Monoclinic Pd3CoB4 from first principles

This crystal was derived from Fe3CoB4 (Pm; itself made from FeB by substitution) by replacing Fe by Pd.

We optimised the atoms and lattice with plane-wave PBEsol in VASP, keeping the symmetry. For comparison we relaxed it with the machine-learned potential PET-OMat-S.

Computing times, on virtual CPUs of a shared server
Method | k-points | One run
PBEsol (VASP) | 9×12×7 | 2.6 min on 2 CPUs
r2SCAN (VASP) | 9×12×7 | 5 min on 6 CPUs
PET-OMat-S | n/a | under 1 s on 1 CPU
One run is the wall time to compute the 8-atom cell from scratch, at fixed geometry with those k-points, plus any analysis of its bands, orbitals and charges, which differs between methods.

The density of states is a broadened average over interpolated bands, and can be 20% or more from the value at the Fermi level itself. The properties listed below are for a state with no moment on Co.

The crystal is monoclinic, Pm (No. 6), with a = 4.198 Å, b = 3.088 Å, c = 5.960 Å, β = 95.0°. Its sites are B 1b (0.912, 1/2, 0.952), 1a (0.062, 0, 0.013), 1a (0.409, 0, 0.536), 1b (0.643, 1/2, 0.488); Pd 1b (0.393, 1/2, 0.811), 1a (0.597, 0, 0.184), 1b (0.117, 1/2, 0.343); Co 1a (0.867, 0, 0.673).

At 0 K, PET-OMat-S finds no imaginary vibration in a supercell of 32 atoms.

Formation energy (eV/atom): PBEsol gives −0.129, PET-OMat-S gives −0.052
Volume per atom (Å³): PBEsol gives 9.62, PET-OMat-S gives 9.99
Bulk modulus (GPa): PET-OMat-S gives 207
Density of states at E_F (states/eV per atom): PBEsol gives 0.43

It has no band gap in PBEsol, and the states at the Fermi level are mainly Co d and Pd d.